Relaxed structures: K2TaNbO6

One point defect at a time was put into K2TaNbO6: O vacancy (next to 1 Nb and 1 Ta); O vacancy (next to 2 Nb); O interstitial. The perfect cell has 30 atoms. Its lattice was held, and the atoms relaxed.

A neutral O vacancy (next to 1 Nb and 1 Ta) in K2TaNbO6 (P4/mmm), 30-atom cell, relaxed in LDA:
{"group": "Cmm2", "cell": {"a": 5.59, "b": 16.77, "c": 7.906}, "sites": [["K", "2b", 0, 0.5, 0.2463], ["K", "2b", 0, 0.5, 0.7521], ["K", "4e", 0, 0.1692, 0.2472], ["K", "4e", 0, 0.1699, 0.7524], ["Nb", "2a", 0, 0, 0.008], ["Nb", "4e", 0, 0.3329, 0.9983], ["O", "2a", 0, 0, 0.2517], ["O", "4c", 0.25, 0.25, 0.0059], ["O", "4c", 0.25, 0.25, 0.4945], ["O", "4e", 0, 0.3305, 0.7491], ["O", "4e", 0, 0.3398, 0.2515], ["O", "8f", 0.2457, 0.0818, 0.9878], ["O", "8f", 0.2458, 0.0817, 0.5127], ["Ta", "2a", 0, 0, 0.4901], ["Ta", "4e", 0, 0.333, 0.501]]}

A neutral O vacancy (next to 2 Nb) in K2TaNbO6 (P4/mmm), 30-atom cell, relaxed in LDA:
{"group": "P2/m", "cell": {"a": 5.59, "b": 7.906, "c": 8.838, "beta": 108.43}, "sites": [["K", "2i", 0, 0.2579, 0], ["K", "4o", 0.3319, 0.2586, 0.6704], ["Nb", "1d", 0.5, 0, 0], ["Nb", "2m", 0.1397, 0, 0.3184], ["O", "1c", 0, 0, 0.5], ["O", "1f", 0, 0.5, 0.5], ["O", "1h", 0.5, 0.5, 0.5], ["O", "2j", 0.5, 0.2499, 0], ["O", "2m", 0.1522, 0, 0.8489], ["O", "2m", 0.3636, 0, 0.1861], ["O", "2n", 0.1626, 0.5, 0.8317], ["O", "2n", 0.3341, 0.5, 0.1675], ["O", "4o", 0.1781, 0.2464, 0.3412], ["Ta", "1e", 0.5, 0.5, 0], ["Ta", "2n", 0.1693, 0.5, 0.335]]}

A neutral O interstitial in K2TaNbO6 (P4/mmm), 30-atom cell, spin-polarized, relaxed in LDA:
{"group": "Cmmm", "cell": {"a": 5.59, "b": 16.77, "c": 7.906}, "sites": [["K", "4l", 0, 0.5, 0.2094], ["K", "8n", 0, 0.167, 0.2486], ["Nb", "2a", 0, 0, 0], ["Nb", "4i", 0, 0.3322, 0], ["O", "2c", 0, 0.5, 0.5], ["O", "4e", 0.25, 0.25, 0], ["O", "4f", 0.25, 0.25, 0.5], ["O", "4k", 0, 0, 0.2502], ["O", "8n", 0, 0.3338, 0.2494], ["O", "8p", 0.2472, 0.0844, 0], ["O", "8q", 0.2283, 0.0909, 0.5], ["Ta", "2d", 0, 0, 0.5], ["Ta", "4j", 0, 0.3333, 0.5]]}
